Relaxed structures: GeSiO4

The amount of B in GeSiO4 was varied, by putting it in place of one Ge atom in cells of 36 and 24 atoms. In each cell the atoms and the lattice relaxed.

GeSiO4 (Cm), relaxed in r2SCAN (VASP):
{"group": "Cm", "cell": {"a": 9.83, "b": 10.352, "c": 5.088, "beta": 120.64}, "sites": [["Ge", "4b", 0.1043, 0.3452, 0.3519], ["O", "2a", 0.1835, 0.5, 0.4716], ["O", "2a", 0.3475, 0, 0.6478], ["O", "4b", 0.0506, 0.3162, 0.9746], ["O", "4b", 0.2477, 0.2373, 0.5903], ["O", "4b", 0.4368, 0.1757, 0.3818], ["Si", "4b", 0.3951, 0.1494, 0.6471]]}

GeSiO4 (Cm), relaxed in PBEsol (Quantum ESPRESSO):
{"group": "Cm", "cell": {"a": 9.786, "b": 10.428, "c": 5.075, "beta": 120.92}, "sites": [["Ge", "4b", 0.1055, 0.3474, 0.354], ["O", "2a", 0.1892, 0.5, 0.4858], ["O", "2a", 0.3398, 0, 0.6398], ["O", "4b", 0.0542, 0.3209, 0.9744], ["O", "4b", 0.2482, 0.2381, 0.5949], ["O", "4b", 0.4339, 0.1739, 0.3747], ["Si", "4b", 0.3938, 0.1478, 0.6446]]}

B substituting for Ge in GeSiO4 (Cm), 16.7% B, spin-polarized, relaxed in r2SCAN (VASP):
36
Lattice="-7.2256 0.0008 -4.2486 -0.3295 -5.046 8.5838 -0.3232 5.0318 8.5747" pbc="T T T"
O -3.064 -0.272 -0.116
O -6.485 0.038 0.269
Si -6.24 -1.524 0.536
O -4.701 1.921 0.632
Si -6.296 1.597 0.652
O -6.699 -1.919 2.037
O -6.854 1.953 2.125
Ge -6.128 -1.552 3.646
O -5.458 0.058 3.723
Ge -6.239 1.628 3.726
O -4.897 -2.7 3.972
O -5.03 2.76 4.155
O -2.408 -2.908 4.847
O -7.39 -1.688 4.826
O -2.448 2.883 4.826
Si -3.922 -3.501 4.958
Si -3.938 3.503 5.071
O -4.472 -3.386 6.478
O -4.337 3.458 6.618
B -3.845 3.399 7.948
O -7.39 2.635 8.044
Ge -3.835 -3.634 8.069
O -7.406 -2.604 8.121
O -2.414 -2.672 8.213
O -2.808 2.458 8.159
O -2.221 -0.049 8.667
O -4.945 3.228 8.936
Si -1.964 1.499 9.114
O -0.359 1.78 9.051
Si -1.776 -1.527 9.158
O -2.261 -1.764 10.68
O -2.363 1.708 10.68
Ge -1.57 1.611 12.224
Ge -1.588 -1.605 12.273
O -0.987 0.006 12.577
O -4.209 -0.018 13.09

B substituting for Ge in GeSiO4 (Cm), 16.7% B, spin-polarized, relaxed in PBEsol (Quantum ESPRESSO):
36
Lattice="-7.2148 -0.0148 -4.2277 -0.3568 -5.0791 8.5704 -0.3163 5.0265 8.5402" pbc="T T T"
O -3.008 -0.282 -0.126
O -6.473 0.001 0.226
Si -6.235 -1.569 0.537
Si -6.279 1.559 0.645
O -4.675 1.882 0.649
O -6.741 -1.926 2.043
O -6.862 1.905 2.12
Ge -6.14 -1.576 3.65
Ge -6.231 1.597 3.726
O -5.436 0.028 3.755
O -4.91 -2.746 3.936
O -5.023 2.754 4.123
O -2.434 2.859 4.83
O -2.423 -2.926 4.867
O -7.387 -1.729 4.855
Si -3.942 -3.534 4.953
Si -3.931 3.496 5.057
O -4.517 -3.413 6.471
O -4.357 3.472 6.605
B -3.855 3.422 7.947
Ge -3.833 -3.696 8.048
O -7.39 2.584 8.006
O -7.411 -2.657 8.095
O -2.81 2.447 8.122
O -2.426 -2.695 8.18
O -2.225 -0.065 8.613
O -4.939 3.172 8.92
O -0.36 1.789 9.044
Si -1.794 -1.548 9.135
Si -1.966 1.48 9.093
O -2.306 -1.772 10.66
O -2.393 1.67 10.659
Ge -1.584 1.569 12.203
Ge -1.611 -1.634 12.255
O -0.979 -0.031 12.576
O -4.206 -0.061 13.034

B substituting for Ge in GeSiO4 (Cm), 25% B, spin-polarized, relaxed in r2SCAN (VASP):
24
Lattice="4.9396 -4.9911 -0.0541 4.9457 4.9942 -0.0484 4.5719 0.0069 8.3745" pbc="T T T"
O 3.754 -0.05 0.074
O 5.253 -2.134 0.524
Si 3.676 1.495 0.51
O 5.201 2.049 0.586
Si 3.731 -1.564 0.655
O 2.973 1.66 1.961
O 3.203 -1.592 2.165
B 3.602 -1.566 3.526
Ge 3.525 1.505 3.592
O 4.96 2.471 3.746
O 4.661 -2.45 3.837
O 3.973 -0.17 4.035
O 10.42 0.076 4.132
O 7.394 3.272 4.405
O 7.187 -2.953 4.573
Si 10.718 -1.447 4.573
Si 10.554 1.618 4.662
O 10.319 -1.677 6.117
O 10.204 1.701 6.239
Ge 10.993 -1.612 7.72
Ge 10.978 1.578 7.794
O 7.39 2.292 7.782
O 7.374 -2.364 7.993
O 11.616 -0.023 8.075

B substituting for Ge in GeSiO4 (Cm), 25% B, spin-polarized, relaxed in PBEsol (Quantum ESPRESSO):
24
Lattice="4.8947 -4.9784 -0.0375 4.9652 5.0455 -0.0619 4.5628 0.0111 8.3797" pbc="T T T"
O 3.715 -0.04 0.069
O 5.237 -2.114 0.542
Si 3.656 1.516 0.508
O 5.191 2.062 0.61
Si 3.705 -1.553 0.674
O 2.933 1.706 1.954
O 3.165 -1.566 2.191
B 3.578 -1.499 3.569
Ge 3.551 1.51 3.57
O 4.956 2.535 3.7
O 4.639 -2.433 3.855
O 4.056 -0.139 3.97
O 10.405 0.136 4.129
O 7.406 3.322 4.42
O 7.173 -2.95 4.608
Si 10.689 -1.406 4.578
Si 10.553 1.676 4.677
O 10.239 -1.635 6.12
O 10.177 1.764 6.255
Ge 10.945 -1.571 7.717
O 7.387 2.308 7.746
Ge 10.96 1.611 7.811
O 7.34 -2.375 8.024
O 11.613 0.008 8.076
